Relaxed structures: Ag2HgSnSe3Te

In Ag2HgSnSe3Te, every Hg atom was replaced by Zn or Cd. Each began in the structure of Ag2HgSnSe3Te, and the atoms and the lattice relaxed within its symmetry.

Ag2HgSnSe3Te (Cm), relaxed in PBEsol (VASP):
{"group": "Cm", "cell": {"a": 8.716, "b": 8.58, "c": 7.483, "beta": 124.95}, "sites": [["Ag", "4b", 0.4936, 0.2662, 0.9987], ["Hg", "2a", 0.0118, 0.5, 0.515], ["Se", "2a", 0.1333, 0, 0.2662], ["Se", "4b", 0.1326, 0.2424, 0.7698], ["Sn", "2a", 0.0207, 0, 0.518], ["Te", "2a", 0.132, 0.5, 0.2403]]}

Ag2HgSnSe3Te (Cm), relaxed in N12 (VASP):
{"group": "Cm", "cell": {"a": 8.749, "b": 8.627, "c": 7.554, "beta": 124.82}, "sites": [["Ag", "4b", 0.4967, 0.2643, 0.9999], ["Hg", "2a", 0.0079, 0.5, 0.5126], ["Se", "2a", 0.1299, 0, 0.269], ["Se", "4b", 0.1321, 0.2401, 0.7653], ["Sn", "2a", 0.02, 0, 0.5191], ["Te", "2a", 0.1348, 0.5, 0.2453]]}

Ag2HgSnSe3Te (Cm), relaxed in HSE12 (VASP):
{"group": "Cm", "cell": {"a": 8.696, "b": 8.599, "c": 7.637, "beta": 124.25}, "sites": [["Ag", "4b", 0.4973, 0.2654, 0.9998], ["Hg", "2a", 0.0064, 0.5, 0.5105], ["Se", "2a", 0.1326, 0, 0.2776], ["Se", "4b", 0.1289, 0.2397, 0.7581], ["Sn", "2a", 0.0199, 0, 0.5203], ["Te", "2a", 0.1388, 0.5, 0.2523]]}

Ag2HgSnSe3Te (Cm), relaxed in HSE06 (VASP):
{"group": "Cm", "cell": {"a": 8.723, "b": 8.636, "c": 7.638, "beta": 124.36}, "sites": [["Ag", "4b", 0.4971, 0.265, 0], ["Hg", "2a", 0.0063, 0.5, 0.5099], ["Se", "2a", 0.132, 0, 0.276], ["Se", "4b", 0.1294, 0.2399, 0.7594], ["Sn", "2a", 0.0204, 0, 0.5208], ["Te", "2a", 0.1385, 0.5, 0.251]]}

Ag2HgSnSe3Te (Cm), relaxed in LDA (SIESTA):
{"group": "Cm", "cell": {"a": 8.677, "b": 8.491, "c": 7.425, "beta": 124.89}, "sites": [["Ag", "4b", 0.021, 0.2241, 0.0011], ["Hg", "2a", 0.4622, 0, 0.4765], ["Se", "2a", 0.3462, 0.5, 0.7239], ["Se", "4b", 0.3783, 0.2569, 0.2301], ["Sn", "2a", 0.476, 0.5, 0.4877], ["Te", "2a", 0.3666, 0, 0.7732]]}

Ag2ZnSnSe3Te (Cm), relaxed in N12 (VASP):
{"group": "Cm", "cell": {"a": 8.433, "b": 8.256, "c": 7.566, "beta": 123.75}, "sites": [["Ag", "4b", 0.4982, 0.2638, 0.0015], ["Se", "2a", 0.3494, 0.5, 0.7182], ["Se", "4b", 0.3725, 0.2446, 0.2488], ["Sn", "2a", 0.4838, 0.5, 0.4859], ["Te", "2a", 0.3774, 0, 0.7388], ["Zn", "2a", 0.4976, 0, 0.4802]]}

Ag2ZnSnSe3Te (Cm), relaxed in HSE12 (VASP):
{"group": "Cm", "cell": {"a": 8.407, "b": 8.269, "c": 7.646, "beta": 123.24}, "sites": [["Ag", "4b", 0.4974, 0.265, 0.0011], ["Se", "2a", 0.3495, 0.5, 0.7121], ["Se", "4b", 0.3746, 0.2482, 0.254], ["Sn", "2a", 0.4852, 0.5, 0.4865], ["Te", "2a", 0.3735, 0, 0.7351], ["Zn", "2a", 0.4975, 0, 0.4798]]}

Ag2ZnSnSe3Te (Cm), relaxed in HSE06 (VASP):
{"group": "Cm", "cell": {"a": 8.429, "b": 8.294, "c": 7.649, "beta": 123.32}, "sites": [["Ag", "4b", 0.4974, 0.2647, 0.0011], ["Se", "2a", 0.3496, 0.5, 0.7132], ["Se", "4b", 0.3742, 0.2476, 0.253], ["Sn", "2a", 0.4851, 0.5, 0.4864], ["Te", "2a", 0.3742, 0, 0.7359], ["Zn", "2a", 0.4975, 0, 0.4799]]}

Ag2ZnSnSe3Te (Cm), relaxed in LDA (SIESTA):
{"group": "Cm", "cell": {"a": 8.392, "b": 8.194, "c": 7.5, "beta": 123.96}, "sites": [["Ag", "4b", 0.5, 0.2696, 0.0027], ["Se", "2a", 0.3458, 0.5, 0.7198], ["Se", "4b", 0.3706, 0.2423, 0.2427], ["Sn", "2a", 0.4859, 0.5, 0.4879], ["Te", "2a", 0.3837, 0, 0.7469], ["Zn", "2a", 0.493, 0, 0.4784]]}

Ag2CdSnSe3Te (Cm), relaxed in N12 (VASP):
{"group": "Cm", "cell": {"a": 8.701, "b": 8.567, "c": 7.568, "beta": 124.6}, "sites": [["Ag", "4b", 0.0012, 0.2366, 0.0007], ["Cd", "2a", 0.4948, 0, 0.4817], ["Se", "2a", 0.3678, 0.5, 0.7302], ["Se", "4b", 0.3677, 0.2589, 0.2376], ["Sn", "2a", 0.4821, 0.5, 0.4841], ["Te", "2a", 0.367, 0, 0.7509]]}

Ag2CdSnSe3Te (Cm), relaxed in HSE12 (VASP):
{"group": "Cm", "cell": {"a": 8.694, "b": 8.586, "c": 7.633, "beta": 124.27}, "sites": [["Ag", "4b", 0.0002, 0.2362, 0.0009], ["Cd", "2a", 0.4957, 0, 0.481], ["Se", "2a", 0.3673, 0.5, 0.7237], ["Se", "4b", 0.3698, 0.2615, 0.2435], ["Sn", "2a", 0.4835, 0.5, 0.4846], ["Te", "2a", 0.3634, 0, 0.7454]]}

Ag2CdSnSe3Te (Cm), relaxed in HSE06 (VASP):
{"group": "Cm", "cell": {"a": 8.716, "b": 8.611, "c": 7.638, "beta": 124.33}, "sites": [["Ag", "4b", 0.0003, 0.2364, 0.0008], ["Cd", "2a", 0.4956, 0, 0.4812], ["Se", "2a", 0.3676, 0.5, 0.725], ["Se", "4b", 0.3693, 0.2611, 0.2424], ["Sn", "2a", 0.4833, 0.5, 0.4846], ["Te", "2a", 0.364, 0, 0.7464]]}

Ag2CdSnSe3Te (Cm), relaxed in LDA (SIESTA):
{"group": "Cm", "cell": {"a": 8.637, "b": 8.469, "c": 7.471, "beta": 124.61}, "sites": [["Ag", "4b", 0.009, 0.2303, 0.0023], ["Cd", "2a", 0.4843, 0, 0.4787], ["Se", "2a", 0.357, 0.5, 0.7296], ["Se", "4b", 0.3696, 0.2555, 0.2317], ["Sn", "2a", 0.4809, 0.5, 0.4865], ["Te", "2a", 0.3703, 0, 0.7607]]}
